Crystal record: MnCo4Al2Ga (Pmmm)

This crystal was built from MnCo4Al3 (Pmmm) by replacing 33.3% of the Al by In in an ordered pattern, then replacing In by Ga.

We optimised the atoms and lattice with plane-wave r2SCAN in our DFT code, keeping the symmetry. For comparison we relaxed it with PBEsol (our DFT code) and the machine-learned potential PET-OMat-S.

Computing times, on virtual CPUs of a shared AMD EPYC server
Method | k-points | One run
r2SCAN (our DFT code) | 13×9×5 | 2.2 min on 1 CPU
r2SCAN (VASP) | 13×9×5 | not given
PBEsol (our DFT code) | 13×9×5 | 90 s on 1 CPU
r2SCAN+rVV10 (our DFT code) | 13×9×5 | 2.4 min on 6 CPUs
mBEEF (VASP) | 13×9×5 | not given
PET-OMat-S | n/a | under 1 s on 1 CPU
PBEsol+DMFT (w2dynamics) | 12×10×4 | not given
One run is the wall time to compute the 8-atom cell from scratch, at fixed geometry with those k-points, plus any analysis of its bands, orbitals and charges, which differs between methods. DMFT's k-points and times are for primitive cells, which can have fewer atoms, and one run covers its bands and all the iterations of its loop.

r2SCAN tends to overstate a metal's moments. The formation energy's elemental references include antiferromagnetic fcc Mn. The density of states is a broadened average over interpolated bands, and can be 20% or more from the value at the Fermi level itself. Bulk MnCo4Al2Ga was computed with parallel spins. At its relaxed geometry under PBEsol, the lower of two antiparallel starts ends within 15 meV per magnetic atom, so the true order is left open.

The crystal is orthorhombic (Pmmm). Its primitive cell in extended XYZ format, in Å:
8
Lattice="2.9149 0 0 0 3.989 0 0 0 7.9703" pbc="T T T"
Ga 0 0 3.985
Al 0 1.994 1.946
Al 0 1.994 6.024
Mn 0 0 0
Co 1.457 1.994 0
Co 1.457 1.994 3.985
Co 1.457 0 2.021
Co 1.457 0 5.949

At 0 K, PBEsol finds no imaginary vibration at the zone centre.

Property | r2SCAN | PBEsol | PET-OMat-S
Formation energy (eV/atom) | n/a | −0.395 | −0.391
Spin moment per atom (μB) | n/a | 0.54 | n/a
Volume per atom (Å³) | n/a | 11.26 | 11.70
Bulk modulus (GPa) | n/a | 199 | 172
Density of states at E_F (states/eV per atom) | n/a | 0.49 | n/a
Shear modulus (GPa) | n/a | 103 | 87
Debye temperature from elasticity (K) | n/a | 544 | 502
Highest phonon at Γ (cm⁻¹) | n/a | 373 | 353

The hybrid HSE06 in our DFT code has no result, as its electronic state failed the program's own checks. Dynamical mean-field theory (PBEsol+DMFT in w2dynamics; U = 7.3 eV and J = 0.88 eV on Co d; U = 6 eV and J = 0.76 eV on Mn d) describes the paramagnet at 600 K. Such results depend on U and J. The paramagnet is a metal whose carriers scatter off the localised d electrons of Mn, so no mass enhancement is given. It has unscreened d moments of up to 3.3 μB.